Relaxed structures: Ta3W

Shear strain was applied to Ta3W between [100] and [010]. The strain is the decrease of the right angle between them, in hundredths of a radian. Indices refer to the conventional cell of the ordered crystal (Immm). On the cubic axes of the simpler crystal in which Ta and W aren't told apart, [010] is of the type <110> and [100] is of the type <100>. Only the atoms relaxed in the strained cells.

Ta3W (Immm), relaxed in r2SCAN (our DFT code):
{"group": "Immm", "cell": {"a": 3.256, "b": 4.626, "c": 9.261}, "sites": [["Ta", "2a", 0, 0, 0], ["Ta", "4j", 0, 0.5, 0.2408], ["W", "2c", 0, 0, 0.5]]}

Ta3W (Immm), relaxed in PBEsol (our DFT code):
{"group": "Immm", "cell": {"a": 3.234, "b": 4.597, "c": 9.201}, "sites": [["Ta", "2a", 0, 0, 0], ["Ta", "4j", 0, 0.5, 0.2419], ["W", "2c", 0, 0, 0.5]]}

Ta3W (Immm), relaxed in LDA (VASP):
{"group": "Immm", "cell": {"a": 3.211, "b": 4.564, "c": 9.157}, "sites": [["Ta", "2a", 0, 0, 0], ["Ta", "4j", 0, 0.5, 0.2422], ["W", "2c", 0, 0, 0.5]]}

Ta3W (Immm), relaxed in HSE06 (our DFT code):
{"group": "Immm", "cell": {"a": 3.253, "b": 4.636, "c": 9.265}, "sites": [["Ta", "2a", 0, 0, 0], ["Ta", "4j", 0, 0.5, 0.2391], ["W", "2c", 0, 0, 0.5]]}

Ta3W (Immm), relaxed in HSE12s+SOC (our DFT code):
{"group": "Immm", "cell": {"a": 3.253, "b": 4.638, "c": 9.268}, "sites": [["Ta", "2a", 0, 0, 0], ["Ta", "4j", 0, 0.5, 0.2389], ["W", "2c", 0, 0, 0.5]]}

Ta3W (Immm), relaxed in rev-vdW-DF2 (CP2K):
{"group": "Immm", "cell": {"a": 3.253, "b": 4.62, "c": 9.25}, "sites": [["Ta", "2a", 0, 0, 0], ["Ta", "4j", 0, 0.5, 0.2418], ["W", "2c", 0, 0, 0.5]]}

Ta3W (Immm), +1.8% shear strain between [100] and [010], relaxed in r2SCAN (our DFT code):
{"group": "C2/m", "cell": {"a": 5.61, "b": 9.26, "c": 3.257, "beta": 124.46}, "sites": [["Ta", "2a", 0, 0, 0], ["Ta", "4h", 0, 0.2592, 0.5], ["W", "2b", 0, 0.5, 0]]}

Ta3W (Immm), +1.8% shear strain between [100] and [010], relaxed in PBEsol (our DFT code):
{"group": "C2/m", "cell": {"a": 5.573, "b": 9.201, "c": 3.234, "beta": 124.43}, "sites": [["Ta", "2a", 0, 0, 0], ["Ta", "4h", 0, 0.2581, 0.5], ["W", "2b", 0, 0.5, 0]]}

Ta3W (Immm), +1.8% shear strain between [100] and [010], relaxed in HSE06 (our DFT code):
{"group": "C2/m", "cell": {"a": 5.615, "b": 9.269, "c": 3.252, "beta": 124.36}, "sites": [["Ta", "2a", 0, 0, 0], ["Ta", "4h", 0, 0.2609, 0.5], ["W", "2b", 0, 0.5, 0]]}

Ta3W (Immm), +1.8% shear strain between [100] and [010], relaxed in HSE12s+SOC (our DFT code):
{"group": "C2/m", "cell": {"a": 5.616, "b": 9.273, "c": 3.252, "beta": 124.35}, "sites": [["Ta", "2a", 0, 0, 0], ["Ta", "4h", 0, 0.2611, 0.5], ["W", "2b", 0, 0.5, 0]]}

Ta3W (Immm), +1.8% shear strain between [100] and [010], relaxed in rev-vdW-DF2 (CP2K):
{"group": "C2/m", "cell": {"a": 5.603, "b": 9.247, "c": 3.254, "beta": 124.46}, "sites": [["Ta", "2a", 0, 0, 0], ["Ta", "4h", 0, 0.2583, 0.5], ["W", "2b", 0, 0.5, 0]]}

Ta3W (Immm), +3.6% shear strain between [100] and [010], relaxed in r2SCAN (our DFT code):
{"group": "C2/m", "cell": {"a": 5.562, "b": 9.26, "c": 3.257, "beta": 123.76}, "sites": [["Ta", "2a", 0, 0, 0], ["Ta", "4h", 0, 0.2594, 0.5], ["W", "2b", 0, 0.5, 0]]}

Ta3W (Immm), +3.6% shear strain between [100] and [010], relaxed in PBEsol (our DFT code):
{"group": "C2/m", "cell": {"a": 5.525, "b": 9.201, "c": 3.234, "beta": 123.74}, "sites": [["Ta", "2a", 0, 0, 0], ["Ta", "4h", 0, 0.2581, 0.5], ["W", "2b", 0, 0.5, 0]]}

Ta3W (Immm), +3.6% shear strain between [100] and [010], relaxed in HSE06 (our DFT code):
{"group": "C2/m", "cell": {"a": 5.567, "b": 9.269, "c": 3.253, "beta": 123.67}, "sites": [["Ta", "2a", 0, 0, 0], ["Ta", "4h", 0, 0.261, 0.5], ["W", "2b", 0, 0.5, 0]]}

Ta3W (Immm), +3.6% shear strain between [100] and [010], relaxed in HSE12s+SOC (our DFT code):
{"group": "C2/m", "cell": {"a": 5.568, "b": 9.273, "c": 3.253, "beta": 123.66}, "sites": [["Ta", "2a", 0, 0, 0], ["Ta", "4h", 0, 0.2612, 0.5], ["W", "2b", 0, 0.5, 0]]}

Ta3W (Immm), +3.6% shear strain between [100] and [010], relaxed in rev-vdW-DF2 (CP2K):
{"group": "C2/m", "cell": {"a": 5.555, "b": 9.247, "c": 3.254, "beta": 123.77}, "sites": [["Ta", "2a", 0, 0, 0], ["Ta", "4h", 0, 0.2583, 0.5], ["W", "2b", 0, 0.5, 0]]}

Ta3W (Immm), +5.4% shear strain between [100] and [010], relaxed in r2SCAN (our DFT code):
{"group": "C2/m", "cell": {"a": 5.514, "b": 9.26, "c": 3.258, "beta": 123.06}, "sites": [["Ta", "2a", 0, 0, 0], ["Ta", "4h", 0, 0.2595, 0.5], ["W", "2b", 0, 0.5, 0]]}

Ta3W (Immm), +5.4% shear strain between [100] and [010], relaxed in PBEsol (our DFT code):
{"group": "C2/m", "cell": {"a": 5.478, "b": 9.201, "c": 3.235, "beta": 123.04}, "sites": [["Ta", "2a", 0, 0, 0], ["Ta", "4h", 0, 0.2583, 0.5], ["W", "2b", 0, 0.5, 0]]}

Ta3W (Immm), +5.4% shear strain between [100] and [010], relaxed in LDA (VASP):
{"group": "C2/m", "cell": {"a": 5.439, "b": 9.156, "c": 3.212, "beta": 123.04}, "sites": [["Ta", "2a", 0, 0, 0], ["Ta", "4h", 0, 0.2579, 0.5], ["W", "2b", 0, 0.5, 0]]}

Ta3W (Immm), +5.4% shear strain between [100] and [010], relaxed in HSE06 (our DFT code):
{"group": "C2/m", "cell": {"a": 5.519, "b": 9.269, "c": 3.253, "beta": 122.97}, "sites": [["Ta", "2a", 0, 0, 0], ["Ta", "4h", 0, 0.2611, 0.5], ["W", "2b", 0, 0.5, 0]]}

Ta3W (Immm), +5.4% shear strain between [100] and [010], relaxed in HSE12s+SOC (our DFT code):
{"group": "C2/m", "cell": {"a": 5.52, "b": 9.273, "c": 3.253, "beta": 122.96}, "sites": [["Ta", "2a", 0, 0, 0], ["Ta", "4h", 0, 0.2612, 0.5], ["W", "2b", 0, 0.5, 0]]}

Ta3W (Immm), +5.4% shear strain between [100] and [010], relaxed in rev-vdW-DF2 (CP2K):
{"group": "C2/m", "cell": {"a": 5.508, "b": 9.247, "c": 3.255, "beta": 123.07}, "sites": [["Ta", "2a", 0, 0, 0], ["Ta", "4h", 0, 0.2584, 0.5], ["W", "2b", 0, 0.5, 0]]}
